Relaxed structures: Ni5Co2Cu4

In Ni5Co2Cu4, every Cu atom was replaced by Ag or Pt. Each began in the structure of Ni5Co2Cu4, and the atoms and the lattice relaxed within its symmetry.

Ni5Co2Cu4 (Cm), spin-polarized, relaxed in r2SCAN:
{"group": "Cm", "cell": {"a": 12.748, "b": 3.547, "c": 5.498, "beta": 104.18}, "sites": [["Co", "2a", 0.096, 0, 0.4469], ["Co", "2a", 0.3171, 0.5, 0.0836], ["Cu", "2a", 0.0441, 0.5, 0.7302], ["Cu", "2a", 0.1794, 0, 0.9081], ["Cu", "2a", 0.409, 0.5, 0.5478], ["Cu", "2a", 0.4558, 0, 0.2734], ["Ni", "2a", 0.1385, 0.5, 0.1873], ["Ni", "2a", 0.2267, 0.5, 0.6344], ["Ni", "2a", 0.2734, 0, 0.36], ["Ni", "2a", 0.3611, 0, 0.8209], ["Ni", "2a", 0.4989, 0.5, 0.0073]]}

Ni5Co2Ag4 (Cm), spin-polarized, relaxed in r2SCAN:
{"group": "Cm", "cell": {"a": 13.574, "b": 3.815, "c": 5.757, "beta": 103.69}, "sites": [["Ag", "2a", 0.0442, 0.5, 0.7397], ["Ag", "2a", 0.1814, 0, 0.9187], ["Ag", "2a", 0.4026, 0.5, 0.5467], ["Ag", "2a", 0.4554, 0, 0.2592], ["Co", "2a", 0.105, 0, 0.4273], ["Co", "2a", 0.3167, 0.5, 0.0649], ["Ni", "2a", 0.1477, 0.5, 0.2126], ["Ni", "2a", 0.2254, 0.5, 0.6305], ["Ni", "2a", 0.2701, 0, 0.3714], ["Ni", "2a", 0.3552, 0, 0.8165], ["Ni", "2a", 0.4965, 0.5, 0.0125]]}

Ni5Co2Pt4 (Cm), spin-polarized, relaxed in r2SCAN:
{"group": "Cm", "cell": {"a": 13.29, "b": 3.71, "c": 5.791, "beta": 104.76}, "sites": [["Co", "2a", 0.0964, 0, 0.4497], ["Co", "2a", 0.3179, 0.5, 0.0856], ["Ni", "2a", 0.0019, 0, 0.0067], ["Ni", "2a", 0.1401, 0.5, 0.1901], ["Ni", "2a", 0.2237, 0.5, 0.631], ["Ni", "2a", 0.2677, 0, 0.3682], ["Ni", "2a", 0.3629, 0, 0.8188], ["Pt", "2a", 0.0452, 0.5, 0.7335], ["Pt", "2a", 0.1894, 0, 0.9154], ["Pt", "2a", 0.3992, 0.5, 0.5427], ["Pt", "2a", 0.4555, 0, 0.2583]]}

Ni5Co2Pt4 (Cm), held on the lattice of Ni5Co2Cu4, spin-polarized, relaxed in PBEsol:
{"group": "Cm", "cell": {"a": 12.634, "b": 3.498, "c": 5.526, "beta": 105.14}, "sites": [["Co", "2a", 0.0968, 0, 0.4497], ["Co", "2a", 0.3183, 0.5, 0.0829], ["Ni", "2a", 0.0013, 0, 0.0056], ["Ni", "2a", 0.1423, 0.5, 0.1961], ["Ni", "2a", 0.2245, 0.5, 0.6317], ["Ni", "2a", 0.2673, 0, 0.3671], ["Ni", "2a", 0.3605, 0, 0.8165], ["Pt", "2a", 0.0453, 0.5, 0.734], ["Pt", "2a", 0.1883, 0, 0.9184], ["Pt", "2a", 0.3997, 0.5, 0.5417], ["Pt", "2a", 0.4557, 0, 0.2562]]}

Ni5Co2Pt4 (Cm), held on the lattice of Ni5Co2Cu4, spin-polarized, relaxed in r2SCAN:
{"group": "Cm", "cell": {"a": 12.749, "b": 3.547, "c": 5.498, "beta": 104.18}, "sites": [["Co", "2a", 0.0966, 0, 0.4478], ["Co", "2a", 0.3183, 0.5, 0.0824], ["Ni", "2a", 0.002, 0, 0.0064], ["Ni", "2a", 0.142, 0.5, 0.1953], ["Ni", "2a", 0.2237, 0.5, 0.6309], ["Ni", "2a", 0.2677, 0, 0.3688], ["Ni", "2a", 0.361, 0, 0.8178], ["Pt", "2a", 0.0452, 0.5, 0.7342], ["Pt", "2a", 0.1887, 0, 0.9172], ["Pt", "2a", 0.3993, 0.5, 0.5435], ["Pt", "2a", 0.4555, 0, 0.2558]]}
